Relaxed structures: PuAl3

In PuAl3, every Al atom was replaced by Ga, Ge, Pd or In. Each began in the structure of PuAl3, and the atoms and the lattice relaxed within its symmetry.

PuAl3 (Pm-3m), spin-polarized, relaxed in OFR2 (VASP):
{"group": "Pm-3m", "cell": {"a": 4.213}, "sites": [["Al", "3c", 0, 0.5, 0.5], ["Pu", "1a", 0, 0, 0]]}

PuGa3 (Pm-3m), spin-polarized, relaxed in r2SCAN (our DFT code):
{"group": "Pm-3m", "cell": {"a": 4.249}, "sites": [["Ga", "3c", 0, 0.5, 0.5], ["Pu", "1a", 0, 0, 0]]}

PuGe3 (Pm-3m), spin-polarized, not the ground state, relaxed in OFR2 (VASP):
{"group": "Pm-3m", "cell": {"a": 4.201}, "sites": [["Ge", "3c", 0, 0.5, 0.5], ["Pu", "1a", 0, 0, 0]]}

PuPd3 (Pm-3m), spin-polarized, not the ground state, relaxed in PBEsol (our DFT code):
{"group": "Pm-3m", "cell": {"a": 4.076}, "sites": [["Pd", "3c", 0, 0.5, 0.5], ["Pu", "1a", 0, 0, 0]]}

PuPd3 (Pm-3m), spin-polarized, not the ground state, relaxed in r2SCAN (our DFT code):
{"group": "Pm-3m", "cell": {"a": 4.131}, "sites": [["Pd", "3c", 0, 0.5, 0.5], ["Pu", "1a", 0, 0, 0]]}

PuIn3 (Pm-3m), spin-polarized, relaxed in PBEsol (our DFT code):
{"group": "Pm-3m", "cell": {"a": 4.568}, "sites": [["In", "3c", 0, 0.5, 0.5], ["Pu", "1a", 0, 0, 0]]}

PuIn3 (Pm-3m), spin-polarized, relaxed in r2SCAN (our DFT code):
{"group": "Pm-3m", "cell": {"a": 4.637}, "sites": [["In", "3c", 0, 0.5, 0.5], ["Pu", "1a", 0, 0, 0]]}

PuIn3 (Pm-3m), spin-polarized, relaxed in OFR2 (VASP):
{"group": "Pm-3m", "cell": {"a": 4.584}, "sites": [["In", "3c", 0, 0.5, 0.5], ["Pu", "1a", 0, 0, 0]]}
